Crystal record: TiWNi2Si4 (P2/m)

The starting structure is that of TiSi (Pnma), with 1/2 of the Ti replaced by Ni and 1/4 of the Ti replaced by W in one ordered arrangement.

Method
The geometry is from PBE (VASP, 450 eV cutoff) under symmetry constraints. Values from the machine-learned potential PET-OMat-S follow a separate relaxation.

Computing times, on virtual CPUs of a shared Intel Xeon (Granite Rapids) server
Method | k-points | One run
PBE (VASP) | 9×12×6 | not given
r2SCAN (our DFT code) | 9×12×6 | 3.7 min on 1 CPU
PET-OMat-S | n/a | under 1 s on 1 CPU
One run is the wall time to compute the 8-atom cell from scratch, at fixed geometry with those k-points, plus any analysis of its bands, orbitals and charges, which differs between methods.

A machine-learned potential finds that this structure, once disturbed, distorts and gains at least 39 meV per atom. The density of states is a broadened average over interpolated bands, and can be 20% or more from the value at the Fermi level itself. The properties listed below are for a state with no moment on Ni. The k-mesh alone can make changes of about 3% in the density of states, so its trend here is hardly resolved.

Structure
The crystal is monoclinic (P2/m). Its primitive cell in extended XYZ format, in Å:
8
Lattice="4.5646 0 0.011 0 3.3796 0 0.013 0 6.9646" pbc="T T T"
Si 4.134 1.69 3.495
Si 1.507 0 3.51
Si 0.795 0 6.942
Si 2.733 1.69 6.968
Ti 3.427 0 1.749
Ni 1.151 1.69 5.226
Ni 1.144 1.69 1.744
W 3.433 0 5.232

Properties
Property | PBE | PET-OMat-S
Formation energy (eV/atom) | −0.342 | −0.328
Volume per atom (Å³) | 13.43 | 13.36
Bulk modulus (GPa) | n/a | 159
Density of states at E_F (states/eV per atom) | 0.46 | n/a

It has no band gap in PBE, and the states at the Fermi level are mainly Ni d, Ti d and W d.

Stability
At 0 K, PET-OMat-S finds it unstable, with imaginary vibration in a supercell of 32 atoms (down to 81i cm⁻¹).